Crystal record: Ca3Hf2Te7 (I4/mmm)

Ca3Hf2Te7 was modelled from Ba3Hf2Se7 (I4/mmm) by replacing Ba by Ca, then replacing Se by Te.

Method
We optimised the atoms and lattice with plane-wave r2SCAN in VASP, keeping the symmetry. We then ran MVS (VASP) on the result. For comparison we relaxed it with PBEsol (VASP) and the machine-learned potential MACE-MPA-0.

Computing times, on virtual CPUs of a shared Intel Xeon server
Method | k-points | One run
r2SCAN (VASP) | 6×6×6 | 4.2 min on 4 CPUs
PBEsol (VASP) | 6×6×6 | 3.8 min on 2 CPUs
SCAN (VASP) | 6×6×6 | 18 min on 2 CPUs
MVS (VASP) | 6×6×6 | 9.7 min on 2 CPUs
HSE06 (VASP) | 4×4×4 | 53 min on 16 CPUs
MACE-MPA-0 | n/a | under 1 s on 1 CPU
One run is the wall time to compute the 12-atom cell from scratch, at fixed geometry with those k-points, plus any analysis of its bands, orbitals and charges, which differs between methods.

A machine-learned potential finds that this structure, once disturbed, distorts and gains at least 226 meV per atom. MVS is the meta-GGA “made very simple”, a forerunner of SCAN. The density of states is a broadened average over interpolated bands, and can be 20% or more from the value at the Fermi level itself.

Properties
Method | Formation energy (eV/atom) | Volume per atom (Å³) | Density of states within 0.4 eV of E_F (states/eV per atom)
r2SCAN | −1.066 | 34.09 | 0.19
PBEsol | −0.870 | 32.47 | 0.27
MACE-MPA-0 | −0.935 | 34.21 | n/a
MVS | n/a | n/a | 0.15

It has no band gap in r2SCAN.

Stability
At 0 K, MACE-MPA-0 finds it unstable, with imaginary vibration at the zone centre (down to 89i cm⁻¹).

Structure
The crystal is tetragonal (I4/mmm). Its primitive cell in extended XYZ format, in Å:
12
Lattice="0 -5.5659 0 -5.5659 0 0 2.783 -2.783 -13.2041" pbc="T T T"
Te -2.783 -2.783 0
Te -2.783 -2.783 -5.719
Te 0 -5.566 -7.485
Te -2.783 -5.566 -10.622
Te 0 -2.783 -2.582
Te 0 -2.783 -10.622
Te -2.783 -5.566 -2.582
Ca 0 0 0
Ca -2.783 -2.783 -8.796
Ca 0 -5.566 -4.408
Hf -2.783 -2.783 -3.047
Hf 0 -5.566 -10.157